Relaxed structures: Ga4Al2P3Sb3

One point defect at a time was put into Ga4Al2P3Sb3: Ga vacancy (site 1 of 2); Ga vacancy (site 2 of 2); P vacancy (next to 2 Al and 2 Ga). The perfect cell has 24 atoms. Its lattice was held, and the atoms relaxed.

Ga4Al2P3Sb3 (P-4m2), relaxed in PBE (VASP):
{"group": "P-4m2", "cell": {"a": 4.141, "c": 17.605}, "sites": [["Al", "2g", 0, 0.5, 0.4072], ["Ga", "2g", 0, 0.5, 0.0746], ["Ga", "2g", 0, 0.5, 0.7412], ["P", "1a", 0, 0, 0], ["P", "2e", 0, 0, 0.334], ["Sb", "1c", 0.5, 0.5, 0.5], ["Sb", "2f", 0.5, 0.5, 0.1667]]}

A neutral Ga vacancy (site 1 of 2) in Ga4Al2P3Sb3 (P-4m2), 24-atom cell, relaxed in PBE (VASP):
23
Lattice="-4.1414 4.1414 0 -4.1414 -4.1414 0 4.1414 0 17.6053" pbc="T T T"
Sb -4.145 -4.074 0.099
Sb -4.145 0.052 0.05
Ga -6.177 0.173 1.765
Ga -2.112 0.173 1.765
P -2.154 -1.895 3.092
P -1.994 2.246 3.092
Ga -4.145 2.735 3.803
Sb -4.145 -0.842 5.578
Sb -0.003 0.371 5.927
Ga -6.089 -0.194 7.434
Ga -2.201 -0.194 7.434
P -2.014 -2.241 8.791
P -2.134 1.901 8.791
Al -0.003 1.936 10.035
Al -0.003 -2.172 10.132
Sb -4.145 -0.124 11.726
Sb -0.003 -0.075 11.749
Al -2.079 -0.01 13.392
Al 2.072 -0.01 13.392
P -2.072 -2.065 14.695
P -2.076 2.077 14.695
Ga -0.003 -2.049 16.032
Ga -0.003 2.123 16.042

A neutral Ga vacancy (site 2 of 2) in Ga4Al2P3Sb3 (P-4m2), 24-atom cell, relaxed in PBE (VASP):
23
Lattice="-4.1414 4.1414 0 -4.1414 -4.1414 0 4.1414 0 17.6053" pbc="T T T"
Sb -4.156 0.373 0.073
Ga -6.355 -0.186 1.578
Ga -1.958 -0.186 1.578
P -2.151 -2.232 2.926
P -2.021 1.91 2.926
Ga -4.156 1.942 4.197
Ga -4.156 -2.167 4.299
Sb -4.156 -0.067 5.898
Sb -0.015 -0.114 5.879
Ga -6.231 -0.004 7.537
Ga -2.082 -0.004 7.537
P -2.087 -2.057 8.872
P -2.084 2.084 8.872
Al -0.015 -2.001 10.189
Al -0.015 2.108 10.176
Sb -4.156 0.062 11.808
Sb -0.015 0.082 11.862
Al -2.126 0.169 13.531
Al 2.095 0.169 13.531
P -2.155 -1.895 14.83
P -2.017 2.246 14.83
Ga -0.015 -1.408 15.551
Sb -0.015 3.304 17.325

A neutral P vacancy (next to 2 Al and 2 Ga) in Ga4Al2P3Sb3 (P-4m2), 24-atom cell, relaxed in PBE (VASP):
23
Lattice="-4.1414 4.1414 0 -4.1414 -4.1414 0 4.1414 0 17.6053" pbc="T T T"
Sb -4.165 -4.065 0.004
Sb -4.134 0.076 0.004
Ga -6.22 -0.057 1.632
Ga -2.079 -0.039 1.681
P -2.079 -2.174 2.983
P -2.079 2.024 3.009
Ga -4.137 -2.185 4.345
Ga -4.163 1.957 4.345
Sb -3.867 -0.148 6.057
Sb -0.291 -0.148 6.057
Ga -2.079 3.338 6.958
Ga -2.079 -0.656 8.419
P -2.079 1.865 8.788
Al -4.175 -1.711 9.912
Al 0.017 -1.711 9.912
Sb -4.221 0.336 11.604
Sb 0.063 0.336 11.604
Al -2.079 0.186 13.219
Al 2.062 0.167 13.344
P -2.079 -1.895 14.599
P -2.079 2.201 14.599
Ga -0.009 -1.962 15.953
Ga -0.008 2.179 15.953
